Relaxed structures: SnSi3Ge4

In SnSi3Ge4, one Ge atom in 16 (next to 2 Si and 2 Sn) was replaced by C, As or Bi. All runs used one cell of 32 atoms, in which the atoms and the lattice relaxed.

C substituting for Ge (next to 2 Si and 2 Sn) in SnSi3Ge4 (Amm2), 1 in 16, relaxed in PBE (GPAW):
{"group": "Imm2", "cell": {"a": 8.049, "b": 16.058, "c": 11.34}, "sites": [["C", "2b", 0, 0.5, 0.3576], ["Ge", "2a", 0, 0, 0.3638], ["Ge", "2a", 0, 0, 0.874], ["Ge", "2b", 0, 0.5, 0.8761], ["Ge", "4d", 0, 0.2467, 0.3635], ["Ge", "4d", 0, 0.2494, 0.8745], ["Ge", "8e", 0.2283, 0.3772, 0.1389], ["Ge", "8e", 0.2449, 0.1223, 0.1232], ["Si", "4c", 0.2081, 0.5, 0.2675], ["Si", "4c", 0.2493, 0.5, 0.7491], ["Si", "4d", 0, 0.1238, 0.9999], ["Si", "4d", 0, 0.374, 0.0002], ["Si", "8e", 0.2488, 0.2532, 0.7473], ["Sn", "4d", 0, 0.1223, 0.5133], ["Sn", "4d", 0, 0.3883, 0.4776]]}

As substituting for Ge (next to 2 Si and 2 Sn) in SnSi3Ge4 (Amm2), 1 in 16, relaxed in PBE (GPAW):
{"group": "Imm2", "cell": {"a": 8.215, "b": 16.291, "c": 11.503}, "sites": [["As", "2b", 0, 0.5, 0.3613], ["Ge", "2a", 0, 0, 0.3621], ["Ge", "2a", 0, 0, 0.8764], ["Ge", "2b", 0, 0.5, 0.8757], ["Ge", "4d", 0, 0.2483, 0.3601], ["Ge", "4d", 0, 0.2504, 0.8754], ["Ge", "8e", 0.2354, 0.3748, 0.1313], ["Ge", "8e", 0.2356, 0.1241, 0.13], ["Si", "4c", 0.2479, 0, 0.75], ["Si", "4c", 0.2497, 0, 0.2504], ["Si", "4d", 0, 0.1253, 0.9996], ["Si", "4d", 0, 0.3752, 0.0005], ["Si", "8e", 0.2494, 0.2505, 0.7494], ["Sn", "4d", 0, 0.1243, 0.5032], ["Sn", "4d", 0, 0.372, 0.5017]]}

Bi substituting for Ge (next to 2 Si and 2 Sn) in SnSi3Ge4 (Amm2), 1 in 16, relaxed in PBE (GPAW):
{"group": "Imm2", "cell": {"a": 8.26, "b": 16.387, "c": 11.622}, "sites": [["Bi", "2b", 0, 0.5, 0.3655], ["Ge", "2a", 0, 0, 0.3607], ["Ge", "2a", 0, 0, 0.8765], ["Ge", "2b", 0, 0.5, 0.8755], ["Ge", "4d", 0, 0.2505, 0.8756], ["Ge", "4d", 0, 0.2506, 0.3597], ["Ge", "8e", 0.2313, 0.1255, 0.1342], ["Ge", "8e", 0.2397, 0.3733, 0.1267], ["Si", "4c", 0.231, 0, 0.7388], ["Si", "4c", 0.2492, 0, 0.2509], ["Si", "4d", 0, 0.1259, 0.0001], ["Si", "4d", 0, 0.3754, 0.0003], ["Si", "8e", 0.2495, 0.2512, 0.2507], ["Sn", "4d", 0, 0.1254, 0.4964], ["Sn", "4d", 0, 0.3632, 0.5157]]}
